Relaxed structures: YPtBi

Biaxial strain was applied to YPtBi in the (111) plane. Positive strain is tensile. The atoms and the rest of the lattice relaxed, so that the only stress is the imposed one.

YPtBi (F-43m), relaxed in revPBE (Quantum ESPRESSO):
{"group": "F-43m", "cell": {"a": 6.777}, "sites": [["Bi", "4a", 0, 0, 0], ["Pt", "4c", 0.25, 0.25, 0.25], ["Y", "4b", 0, 0, 0.5]]}

YPtBi (F-43m), -1.5% biaxial strain in the (111) plane, relaxed in PBEsol (VASP):
{"group": "R3m", "cell": {"a": 4.631, "c": 11.667}, "sites": [["Bi", "3a", 0, 0, 0.9987], ["Pt", "3a", 0, 0, 0.7499], ["Y", "3a", 0, 0, 0.5014]]}

YPtBi (F-43m), -1.5% biaxial strain in the (111) plane, relaxed in LDA (SIESTA):
{"group": "R3m", "cell": {"a": 4.601, "c": 11.594}, "sites": [["Bi", "3a", 0, 0, 0.0016], ["Pt", "3a", 0, 0, 0.2499], ["Y", "3a", 0, 0, 0.4986]]}

YPtBi (F-43m), -3% biaxial strain in the (111) plane, relaxed in PBEsol (VASP):
{"group": "R3m", "cell": {"a": 4.56, "c": 11.83}, "sites": [["Bi", "3a", 0, 0, 0.0026], ["Pt", "3a", 0, 0, 0.2503], ["Y", "3a", 0, 0, 0.4972]]}

YPtBi (F-43m), -3% biaxial strain in the (111) plane, relaxed in LDA (SIESTA):
{"group": "R3m", "cell": {"a": 4.531, "c": 11.761}, "sites": [["Bi", "3a", 0, 0, 0.0031], ["Pt", "3a", 0, 0, 0.2498], ["Y", "3a", 0, 0, 0.4971]]}

YPtBi (F-43m), -4.5% biaxial strain in the (111) plane, relaxed in PBEsol (VASP):
{"group": "R3m", "cell": {"a": 4.49, "c": 12.014}, "sites": [["Bi", "3a", 0, 0, 0.9962], ["Pt", "3a", 0, 0, 0.7495], ["Y", "3a", 0, 0, 0.5043]]}

YPtBi (F-43m), -4.5% biaxial strain in the (111) plane, relaxed in revPBE (Quantum ESPRESSO):
{"group": "R3m", "cell": {"a": 4.576, "c": 12.236}, "sites": [["Bi", "3a", 0, 0, 0.9965], ["Pt", "3a", 0, 0, 0.7495], ["Y", "3a", 0, 0, 0.504]]}

YPtBi (F-43m), -4.5% biaxial strain in the (111) plane, relaxed in r2SCAN (GPAW):
{"group": "R3m", "cell": {"a": 4.526, "c": 12.1}, "sites": [["Bi", "3a", 0, 0, 0.0035], ["Pt", "3a", 0, 0, 0.2505], ["Y", "3a", 0, 0, 0.496]]}

YPtBi (F-43m), -4.5% biaxial strain in the (111) plane, relaxed in LDA (SIESTA):
{"group": "R3m", "cell": {"a": 4.46, "c": 11.945}, "sites": [["Bi", "3a", 0, 0, 0.9954], ["Pt", "3a", 0, 0, 0.7503], ["Y", "3a", 0, 0, 0.5043]]}

YPtBi (F-43m), -4.5% biaxial strain in the (111) plane, other dimensions held, relaxed in PBEsol (VASP):
{"group": "R3m", "cell": {"a": 4.49, "c": 11.516}, "sites": [["Bi", "3a", 0, 0, 0.9975], ["Pt", "3a", 0, 0, 0.7499], ["Y", "3a", 0, 0, 0.5026]]}

YPtBi (F-43m), -4.5% biaxial strain in the (111) plane, other dimensions held, relaxed in LDA (SIESTA):
{"group": "R3m", "cell": {"a": 4.46, "c": 11.441}, "sites": [["Bi", "3a", 0, 0, 0.9971], ["Pt", "3a", 0, 0, 0.7502], ["Y", "3a", 0, 0, 0.5026]]}
